Relaxed structures: Ag2PbGeSe4

In Ag2PbGeSe4, every Ag atom was replaced by Cu or Au. Each began in the structure of Ag2PbGeSe4, and the atoms and the lattice relaxed within its symmetry.

Cu2PbGeSe4 (I-4), unstable to distortion according to a learned potential, relaxed in PBE (Quantum ESPRESSO):
{"group": "I-4", "cell": {"a": 5.887, "c": 12.032}, "sites": [["Cu", "2a", 0, 0, 0], ["Cu", "2c", 0, 0.5, 0.25], ["Ge", "2b", 0, 0, 0.5], ["Pb", "2d", 0, 0.5, 0.75], ["Se", "8g", 0.2107, 0.2854, 0.3907]]}

Au2PbGeSe4 (I-4), unstable to distortion according to a learned potential, relaxed in PBE (Quantum ESPRESSO):
{"group": "I-4", "cell": {"a": 6.042, "c": 12.733}, "sites": [["Au", "2a", 0, 0, 0], ["Au", "2c", 0, 0.5, 0.25], ["Ge", "2b", 0, 0, 0.5], ["Pb", "2d", 0, 0.5, 0.75], ["Se", "8g", 0.2097, 0.2615, 0.3918]]}

Au2PbGeSe4 (I-4), held on the lattice of Ag2PbGeSe4, relaxed in PBE (Quantum ESPRESSO):
{"group": "I-4", "cell": {"a": 6.136, "c": 12.605}, "sites": [["Au", "2a", 0, 0, 0], ["Au", "2c", 0, 0.5, 0.25], ["Ge", "2b", 0, 0, 0.5], ["Pb", "2d", 0, 0.5, 0.75], ["Se", "8g", 0.2093, 0.2608, 0.3919]]}
